Monoclinic AlInGaBSbAs3 from first principles

This crystal was modelled from In2GaBAs4 (Pmm2; itself made from GaAs by substitution) by replacing 50% of the In by Al in an ordered pattern, then replacing 25% of the As by Sb in an ordered pattern.

Method
The geometry is from r2SCAN (our DFT code, 500 eV cutoff) under symmetry constraints. Values from the hybrid HSE06 (our DFT code) and PBEsol (our DFT code) follow a separate relaxation.

Computing times, on virtual CPUs of a shared AMD EPYC server
Method | k-points | One run
r2SCAN (our DFT code) | 10×5×7 | 3.1 min on 1 CPU
PBEsol (our DFT code) | 10×5×7 | 2 min on 1 CPU
LAK (VASP) | 10×5×7 | not given
TASK (VASP) | 10×5×7 | not given
HSE06 (our DFT code) | 10×5×7 | 94 s on 8 CPUs
One run is the wall time to compute the 8-atom cell from scratch, at fixed geometry with those k-points, plus any analysis of its bands, orbitals and charges, which differs between methods.

Spin-orbit coupling is left out of the properties listed below, though the crystal holds Sb.

Structure
Monoclinic, Pm (No. 6), with a = 5.801 Å, b = 3.989 Å, c = 7.953 Å, β = 90.2°
B 1a (0.029, 0, 0.006)
Ga 1a (0.988, 0, 0.494)
Sb 1b (0.813, 1/2, 0.012)
As 1a (0.240, 0, 0.229), 1b (0.741, 1/2, 0.487), 1a (0.207, 0, 0.771)
Al 1b (0.490, 1/2, 0.244)
In 1b (0.492, 1/2, 0.757)

Properties
Band gap (eV): r2SCAN gives 0.43, HSE06 gives 0.81, PBEsol gives 0.14
Formation energy (eV/atom): r2SCAN gives −0.184, HSE06 gives −0.178, PBEsol gives −0.053
Volume per atom (Å³): r2SCAN gives 23.00, HSE06 gives 22.94, PBEsol gives 22.75
Harmonic-mean electron mass (m_e): r2SCAN gives 0.168, HSE06 gives 0.172
Harmonic-mean hole mass (m_e): r2SCAN gives 0.15, HSE06 gives 0.17

In r2SCAN the gap is indirect; the valence edge is mainly As p.

Stability
At 0 K, r2SCAN finds no imaginary vibration at the zone centre. Its r2SCAN energy of mixing from AlInGaBAs4 and AlInGaBSb4 in the Pm structure is −9 meV/atom.